Relaxed structures: C4H5N3O5

Biaxial strain was applied to C4H5N3O5 in the (001) plane. Positive strain is tensile. The atoms and the rest of the lattice relaxed, so that the only stress is the imposed one.

C4H5N3O5 (P-1), relaxed in HSE06+D3 (VASP) (doubtful: two programs disagree under rVV10):
{"group": "P-1", "cell": {"a": 6.186, "b": 6.918, "c": 8.281, "alpha": 101.84, "beta": 90.94, "gamma": 108.37}, "sites": [["C", "2i", 0.2473, 0.5919, 0.2047], ["C", "2i", 0.2484, 0.2309, 0.5095], ["C", "2i", 0.3436, 0.4357, 0.1623], ["C", "2i", 0.4343, 0.3405, 0.6429], ["H", "2i", 0.0246, 0.7372, 0.5923], ["H", "2i", 0.0957, 0.6128, 0.1566], ["H", "2i", 0.2546, 0.9114, 0.8154], ["H", "2i", 0.3022, 0.707, 0.7268], ["H", "2i", 0.3692, 0.8701, 0.385], ["N", "2i", 0.2568, 0.2526, 0.0356], ["N", "2i", 0.3916, 0.7319, 0.3278], ["N", "2i", 0.4597, 0.5219, 0.7433], ["O", "2i", 0.0723, 0.2217, 0.9602], ["O", "2i", 0.1066, 0.3331, 0.5011], ["O", "2i", 0.2291, 0.8094, 0.7113], ["O", "2i", 0.2402, 0.0653, 0.4181], ["O", "2i", 0.3717, 0.1355, 0.0059]]}

C4H5N3O5 (P-1), -1.5% biaxial strain in the (001) plane, relaxed in HSE06+D3 (VASP):
{"group": "P-1", "cell": {"a": 6.102, "b": 6.811, "c": 8.429, "alpha": 101.41, "beta": 90.92, "gamma": 108.35}, "sites": [["C", "2i", 0.2468, 0.2332, 0.5103], ["C", "2i", 0.248, 0.5953, 0.2064], ["C", "2i", 0.3452, 0.4368, 0.1639], ["C", "2i", 0.4319, 0.3405, 0.6431], ["H", "2i", 0.027, 0.7355, 0.5919], ["H", "2i", 0.0952, 0.6176, 0.1586], ["H", "2i", 0.2472, 0.9119, 0.8149], ["H", "2i", 0.3042, 0.7104, 0.7268], ["H", "2i", 0.37, 0.8744, 0.3847], ["N", "2i", 0.2578, 0.2538, 0.0384], ["N", "2i", 0.3927, 0.7344, 0.3282], ["N", "2i", 0.4569, 0.5229, 0.7428], ["O", "2i", 0.0713, 0.2247, 0.9648], ["O", "2i", 0.1029, 0.3366, 0.5018], ["O", "2i", 0.2303, 0.8149, 0.7109], ["O", "2i", 0.2405, 0.0677, 0.4185], ["O", "2i", 0.3737, 0.1348, 0.008]]}

C4H5N3O5 (P-1), -1.5% biaxial strain in the (001) plane, relaxed in rVV10 (our DFT code):
{"group": "P-1", "cell": {"a": 6.142, "b": 6.765, "c": 8.291, "alpha": 100.03, "beta": 90.01, "gamma": 109.36}, "sites": [["C", "2i", 0.2467, 0.2341, 0.5113], ["C", "2i", 0.2496, 0.5973, 0.2039], ["C", "2i", 0.3453, 0.4365, 0.1622], ["C", "2i", 0.4305, 0.3394, 0.6443], ["H", "2i", 0.0246, 0.7329, 0.5914], ["H", "2i", 0.0986, 0.6211, 0.1551], ["H", "2i", 0.2477, 0.9129, 0.8199], ["H", "2i", 0.3058, 0.7114, 0.7304], ["H", "2i", 0.3737, 0.8792, 0.3828], ["N", "2i", 0.2568, 0.2507, 0.0376], ["N", "2i", 0.3951, 0.7374, 0.326], ["N", "2i", 0.4571, 0.5239, 0.7443], ["O", "2i", 0.07, 0.2206, 0.9611], ["O", "2i", 0.1036, 0.3412, 0.5037], ["O", "2i", 0.2313, 0.8169, 0.7134], ["O", "2i", 0.2372, 0.0681, 0.4171], ["O", "2i", 0.3717, 0.1278, 0.01]]}

C4H5N3O5 (P-1), -1.5% biaxial strain in the (001) plane, relaxed in r2SCAN+D3(BJ) (our DFT code):
{"group": "P-1", "cell": {"a": 6.099, "b": 6.731, "c": 8.277, "alpha": 79.84, "beta": 89.96, "gamma": 70.59}, "sites": [["C", "2i", 0.2458, 0.766, 0.511], ["C", "2i", 0.2481, 0.4043, 0.2071], ["C", "2i", 0.3454, 0.5635, 0.1639], ["C", "2i", 0.4305, 0.6602, 0.6436], ["H", "2i", 0.025, 0.2666, 0.5898], ["H", "2i", 0.0957, 0.3815, 0.16], ["H", "2i", 0.2458, 0.0878, 0.8164], ["H", "2i", 0.3039, 0.2878, 0.7284], ["H", "2i", 0.3721, 0.1237, 0.3855], ["N", "2i", 0.258, 0.7484, 0.0389], ["N", "2i", 0.3938, 0.2645, 0.3286], ["N", "2i", 0.4563, 0.4769, 0.7439], ["O", "2i", 0.0716, 0.7789, 0.9649], ["O", "2i", 0.1031, 0.6602, 0.5042], ["O", "2i", 0.2304, 0.1829, 0.711], ["O", "2i", 0.2375, 0.9311, 0.4175], ["O", "2i", 0.3742, 0.8675, 0.0098]]}

C4H5N3O5 (P-1), -0.75% biaxial strain in the (001) plane, relaxed in HSE06+D3 (VASP):
{"group": "P-1", "cell": {"a": 6.149, "b": 6.862, "c": 8.348, "alpha": 101.57, "beta": 90.95, "gamma": 108.35}, "sites": [["C", "2i", 0.2479, 0.2322, 0.5097], ["C", "2i", 0.248, 0.594, 0.2055], ["C", "2i", 0.3444, 0.4364, 0.1634], ["C", "2i", 0.4332, 0.3405, 0.6428], ["H", "2i", 0.0259, 0.7364, 0.592], ["H", "2i", 0.0961, 0.6158, 0.1574], ["H", "2i", 0.2496, 0.9105, 0.8159], ["H", "2i", 0.3031, 0.7087, 0.7269], ["H", "2i", 0.3704, 0.873, 0.3844], ["N", "2i", 0.2571, 0.2531, 0.0375], ["N", "2i", 0.3928, 0.7337, 0.3278], ["N", "2i", 0.4586, 0.5224, 0.7428], ["O", "2i", 0.072, 0.2237, 0.9627], ["O", "2i", 0.1048, 0.3349, 0.5014], ["O", "2i", 0.23, 0.8125, 0.7111], ["O", "2i", 0.2407, 0.0669, 0.4179], ["O", "2i", 0.3717, 0.1344, 0.0081]]}

C4H5N3O5 (P-1), -0.75% biaxial strain in the (001) plane, relaxed in rVV10 (our DFT code):
{"group": "P-1", "cell": {"a": 6.189, "b": 6.816, "c": 8.209, "alpha": 100.22, "beta": 90.01, "gamma": 109.36}, "sites": [["C", "2i", 0.2471, 0.2327, 0.5109], ["C", "2i", 0.2504, 0.5963, 0.2026], ["C", "2i", 0.3448, 0.4361, 0.1614], ["C", "2i", 0.4314, 0.3391, 0.6442], ["H", "2i", 0.0238, 0.734, 0.5912], ["H", "2i", 0.1003, 0.6196, 0.1533], ["H", "2i", 0.2504, 0.9115, 0.8204], ["H", "2i", 0.3055, 0.7099, 0.7297], ["H", "2i", 0.3744, 0.8781, 0.3822], ["N", "2i", 0.2562, 0.2498, 0.0367], ["N", "2i", 0.3955, 0.737, 0.3254], ["N", "2i", 0.4587, 0.5235, 0.7442], ["O", "2i", 0.0712, 0.2191, 0.9586], ["O", "2i", 0.1051, 0.3393, 0.5038], ["O", "2i", 0.2319, 0.8149, 0.713], ["O", "2i", 0.2365, 0.0667, 0.4165], ["O", "2i", 0.3696, 0.1269, 0.0107]]}

C4H5N3O5 (P-1), -0.75% biaxial strain in the (001) plane, relaxed in r2SCAN+D3(BJ) (our DFT code):
{"group": "P-1", "cell": {"a": 6.146, "b": 6.782, "c": 8.199, "alpha": 79.67, "beta": 89.99, "gamma": 70.59}, "sites": [["C", "2i", 0.2461, 0.7674, 0.5107], ["C", "2i", 0.2488, 0.4054, 0.2059], ["C", "2i", 0.3451, 0.5639, 0.1632], ["C", "2i", 0.4312, 0.6605, 0.6435], ["H", "2i", 0.0242, 0.2652, 0.5897], ["H", "2i", 0.0972, 0.3832, 0.1585], ["H", "2i", 0.2485, 0.0888, 0.817], ["H", "2i", 0.3036, 0.2888, 0.728], ["H", "2i", 0.3729, 0.1251, 0.385], ["N", "2i", 0.2577, 0.749, 0.0379], ["N", "2i", 0.3942, 0.2651, 0.328], ["N", "2i", 0.4575, 0.4774, 0.7439], ["O", "2i", 0.0727, 0.7802, 0.9627], ["O", "2i", 0.1044, 0.6622, 0.5043], ["O", "2i", 0.2311, 0.1845, 0.7107], ["O", "2i", 0.2369, 0.9322, 0.4169], ["O", "2i", 0.3726, 0.868, 0.01]]}

C4H5N3O5 (P-1), +0.75% biaxial strain in the (001) plane, relaxed in HSE06+D3 (VASP):
{"group": "P-1", "cell": {"a": 6.242, "b": 6.966, "c": 8.198, "alpha": 101.96, "beta": 90.99, "gamma": 108.35}, "sites": [["C", "2i", 0.2487, 0.5913, 0.2032], ["C", "2i", 0.249, 0.2297, 0.5093], ["C", "2i", 0.3437, 0.4357, 0.1613], ["C", "2i", 0.4348, 0.3401, 0.6431], ["H", "2i", 0.0229, 0.7381, 0.592], ["H", "2i", 0.098, 0.6118, 0.1548], ["H", "2i", 0.2556, 0.9096, 0.8163], ["H", "2i", 0.3009, 0.7055, 0.7264], ["H", "2i", 0.3704, 0.8692, 0.3842], ["N", "2i", 0.2567, 0.2521, 0.0345], ["N", "2i", 0.3925, 0.7316, 0.3269], ["N", "2i", 0.4607, 0.5213, 0.7436], ["O", "2i", 0.0744, 0.2212, 0.9574], ["O", "2i", 0.1081, 0.3311, 0.5015], ["O", "2i", 0.2281, 0.8071, 0.7114], ["O", "2i", 0.2402, 0.0644, 0.4176], ["O", "2i", 0.3695, 0.1346, 0.0066]]}

C4H5N3O5 (P-1), +0.75% biaxial strain in the (001) plane, relaxed in rVV10 (our DFT code):
{"group": "P-1", "cell": {"a": 6.282, "b": 6.919, "c": 8.054, "alpha": 100.5, "beta": 90.24, "gamma": 109.36}, "sites": [["C", "2i", 0.2477, 0.2298, 0.5105], ["C", "2i", 0.2483, 0.5925, 0.2021], ["C", "2i", 0.3424, 0.4353, 0.16], ["C", "2i", 0.4334, 0.3385, 0.6443], ["H", "2i", 0.0232, 0.7368, 0.59], ["H", "2i", 0.0982, 0.6134, 0.1534], ["H", "2i", 0.2559, 0.9098, 0.8196], ["H", "2i", 0.3043, 0.7065, 0.7292], ["H", "2i", 0.3724, 0.8733, 0.3834], ["N", "2i", 0.2542, 0.2492, 0.0341], ["N", "2i", 0.3935, 0.7342, 0.3259], ["N", "2i", 0.4611, 0.5216, 0.7454], ["O", "2i", 0.0695, 0.2155, 0.9558], ["O", "2i", 0.1071, 0.3347, 0.5048], ["O", "2i", 0.2338, 0.8107, 0.7112], ["O", "2i", 0.2354, 0.0645, 0.4154], ["O", "2i", 0.3683, 0.13, 0.0074]]}

C4H5N3O5 (P-1), +0.75% biaxial strain in the (001) plane, relaxed in r2SCAN+D3(BJ) (our DFT code):
{"group": "P-1", "cell": {"a": 6.238, "b": 6.885, "c": 8.06, "alpha": 100.66, "beta": 90.18, "gamma": 109.41}, "sites": [["C", "2i", 0.2472, 0.2303, 0.5102], ["C", "2i", 0.2486, 0.5914, 0.2043], ["C", "2i", 0.3437, 0.4352, 0.1615], ["C", "2i", 0.433, 0.3394, 0.6435], ["H", "2i", 0.0225, 0.7374, 0.5893], ["H", "2i", 0.0978, 0.6117, 0.1567], ["H", "2i", 0.2538, 0.91, 0.8172], ["H", "2i", 0.3021, 0.7087, 0.7272], ["H", "2i", 0.3724, 0.8707, 0.3854], ["N", "2i", 0.2564, 0.2498, 0.0355], ["N", "2i", 0.3935, 0.7325, 0.3277], ["N", "2i", 0.4599, 0.5215, 0.7446], ["O", "2i", 0.0733, 0.2167, 0.9587], ["O", "2i", 0.1072, 0.3341, 0.5044], ["O", "2i", 0.2321, 0.8122, 0.7097], ["O", "2i", 0.236, 0.0656, 0.4163], ["O", "2i", 0.3703, 0.1328, 0.0084]]}

C4H5N3O5 (P-1), +1.5% biaxial strain in the (001) plane, relaxed in HSE06+D3 (VASP) (doubtful: two programs disagree under rVV10):
{"group": "P-1", "cell": {"a": 6.288, "b": 7.018, "c": 8.133, "alpha": 102.13, "beta": 91.03, "gamma": 108.35}, "sites": [["C", "2i", 0.2489, 0.5901, 0.2027], ["C", "2i", 0.2497, 0.2285, 0.5092], ["C", "2i", 0.3431, 0.4354, 0.1608], ["C", "2i", 0.4356, 0.3399, 0.643], ["H", "2i", 0.0215, 0.7392, 0.5917], ["H", "2i", 0.0989, 0.6099, 0.1541], ["H", "2i", 0.2571, 0.9084, 0.8167], ["H", "2i", 0.2997, 0.7043, 0.7261], ["H", "2i", 0.3706, 0.8676, 0.3843], ["N", "2i", 0.2562, 0.2517, 0.0337], ["N", "2i", 0.3925, 0.7308, 0.3268], ["N", "2i", 0.462, 0.5207, 0.7436], ["O", "2i", 0.0751, 0.2203, 0.9558], ["O", "2i", 0.1095, 0.3292, 0.5016], ["O", "2i", 0.2275, 0.8052, 0.7113], ["O", "2i", 0.2401, 0.0635, 0.4174], ["O", "2i", 0.3681, 0.1348, 0.0066]]}

C4H5N3O5 (P-1), +1.5% biaxial strain in the (001) plane, relaxed in rVV10 (our DFT code) (doubtful: two programs disagree under rVV10):
{"group": "P-1", "cell": {"a": 6.329, "b": 6.971, "c": 7.988, "alpha": 100.68, "beta": 90.29, "gamma": 109.36}, "sites": [["C", "2i", 0.2483, 0.2286, 0.5103], ["C", "2i", 0.2485, 0.5914, 0.2013], ["C", "2i", 0.3418, 0.435, 0.1594], ["C", "2i", 0.4343, 0.3383, 0.6443], ["H", "2i", 0.0219, 0.7381, 0.5897], ["H", "2i", 0.0991, 0.6117, 0.1524], ["H", "2i", 0.2576, 0.9085, 0.8199], ["H", "2i", 0.3033, 0.7051, 0.7289], ["H", "2i", 0.3725, 0.8717, 0.3833], ["N", "2i", 0.2536, 0.2488, 0.0331], ["N", "2i", 0.3935, 0.7334, 0.3256], ["N", "2i", 0.4624, 0.5211, 0.7455], ["O", "2i", 0.0702, 0.2145, 0.9538], ["O", "2i", 0.1086, 0.3327, 0.5049], ["O", "2i", 0.2335, 0.8086, 0.7109], ["O", "2i", 0.2353, 0.0633, 0.4153], ["O", "2i", 0.3668, 0.1301, 0.0073]]}

C4H5N3O5 (P-1), +1.5% biaxial strain in the (001) plane, relaxed in r2SCAN+D3(BJ) (our DFT code) (doubtful: two programs disagree under rVV10):
{"group": "P-1", "cell": {"a": 6.285, "b": 6.936, "c": 7.999, "alpha": 100.82, "beta": 90.22, "gamma": 109.41}, "sites": [["C", "2i", 0.2479, 0.2292, 0.5101], ["C", "2i", 0.249, 0.5903, 0.2034], ["C", "2i", 0.3433, 0.4349, 0.1609], ["C", "2i", 0.4338, 0.3393, 0.6435], ["H", "2i", 0.0211, 0.7388, 0.589], ["H", "2i", 0.0989, 0.61, 0.1556], ["H", "2i", 0.2554, 0.9089, 0.8176], ["H", "2i", 0.3009, 0.7076, 0.7269], ["H", "2i", 0.3728, 0.8691, 0.3853], ["N", "2i", 0.256, 0.2495, 0.0347], ["N", "2i", 0.3937, 0.7316, 0.3273], ["N", "2i", 0.4611, 0.521, 0.7447], ["O", "2i", 0.0742, 0.2159, 0.957], ["O", "2i", 0.1086, 0.3321, 0.5046], ["O", "2i", 0.2317, 0.8104, 0.7096], ["O", "2i", 0.2361, 0.0647, 0.4162], ["O", "2i", 0.369, 0.1331, 0.0084]]}

C4H5N3O5 (P-1), +1.5% biaxial strain in the (001) plane, other dimensions held, relaxed in HSE06+D3 (VASP):
{"group": "P-1", "cell": {"a": 6.289, "b": 7.019, "c": 8.268, "alpha": 101.88, "beta": 91.01, "gamma": 108.34}, "sites": [["C", "2i", 0.2511, 0.2298, 0.5099], ["C", "2i", 0.2511, 0.592, 0.2045], ["C", "2i", 0.3455, 0.4375, 0.1631], ["C", "2i", 0.4351, 0.3406, 0.6426], ["H", "2i", 0.0185, 0.7391, 0.5916], ["H", "2i", 0.1018, 0.6123, 0.1561], ["H", "2i", 0.2537, 0.9085, 0.8162], ["H", "2i", 0.2978, 0.7061, 0.7268], ["H", "2i", 0.3719, 0.8671, 0.3847], ["N", "2i", 0.2588, 0.2556, 0.0367], ["N", "2i", 0.3936, 0.7309, 0.3275], ["N", "2i", 0.4608, 0.5202, 0.7423], ["O", "2i", 0.0779, 0.2262, 0.9607], ["O", "2i", 0.1104, 0.3299, 0.5008], ["O", "2i", 0.2248, 0.8065, 0.7124], ["O", "2i", 0.2429, 0.0655, 0.4201], ["O", "2i", 0.3701, 0.1385, 0.0084]]}

C4H5N3O5 (P-1), +1.5% biaxial strain in the (001) plane, other dimensions held, relaxed in rVV10 (our DFT code):
{"group": "P-1", "cell": {"a": 6.329, "b": 6.971, "c": 8.132, "alpha": 100.47, "beta": 90.26, "gamma": 109.35}, "sites": [["C", "2i", 0.25, 0.2301, 0.5111], ["C", "2i", 0.2512, 0.5931, 0.2028], ["C", "2i", 0.3445, 0.4369, 0.1613], ["C", "2i", 0.4337, 0.3393, 0.644], ["H", "2i", 0.0187, 0.7382, 0.5901], ["H", "2i", 0.1026, 0.614, 0.154], ["H", "2i", 0.2539, 0.909, 0.8199], ["H", "2i", 0.3014, 0.7075, 0.7298], ["H", "2i", 0.3742, 0.8711, 0.3834], ["N", "2i", 0.2564, 0.2525, 0.0357], ["N", "2i", 0.3948, 0.7332, 0.326], ["N", "2i", 0.461, 0.521, 0.7443], ["O", "2i", 0.0734, 0.2207, 0.9583], ["O", "2i", 0.1095, 0.3333, 0.5037], ["O", "2i", 0.2303, 0.8102, 0.7127], ["O", "2i", 0.2389, 0.0654, 0.4183], ["O", "2i", 0.3685, 0.1332, 0.0086]]}

C4H5N3O5 (P-1), +1.5% biaxial strain in the (001) plane, other dimensions held, relaxed in r2SCAN+D3(BJ) (our DFT code):
{"group": "P-1", "cell": {"a": 6.285, "b": 6.936, "c": 8.127, "alpha": 100.62, "beta": 90.15, "gamma": 109.4}, "sites": [["C", "2i", 0.2492, 0.2305, 0.5107], ["C", "2i", 0.2517, 0.5922, 0.205], ["C", "2i", 0.3459, 0.4368, 0.163], ["C", "2i", 0.4331, 0.34, 0.6432], ["H", "2i", 0.0183, 0.7387, 0.589], ["H", "2i", 0.1025, 0.6127, 0.1573], ["H", "2i", 0.2515, 0.909, 0.8174], ["H", "2i", 0.2993, 0.7098, 0.7276], ["H", "2i", 0.3747, 0.8689, 0.3853], ["N", "2i", 0.2586, 0.2529, 0.0376], ["N", "2i", 0.3952, 0.7318, 0.3278], ["N", "2i", 0.4597, 0.5208, 0.7434], ["O", "2i", 0.0772, 0.2216, 0.9616], ["O", "2i", 0.1092, 0.3327, 0.5037], ["O", "2i", 0.2289, 0.8119, 0.7109], ["O", "2i", 0.2392, 0.0667, 0.4189], ["O", "2i", 0.3705, 0.1359, 0.0103]]}
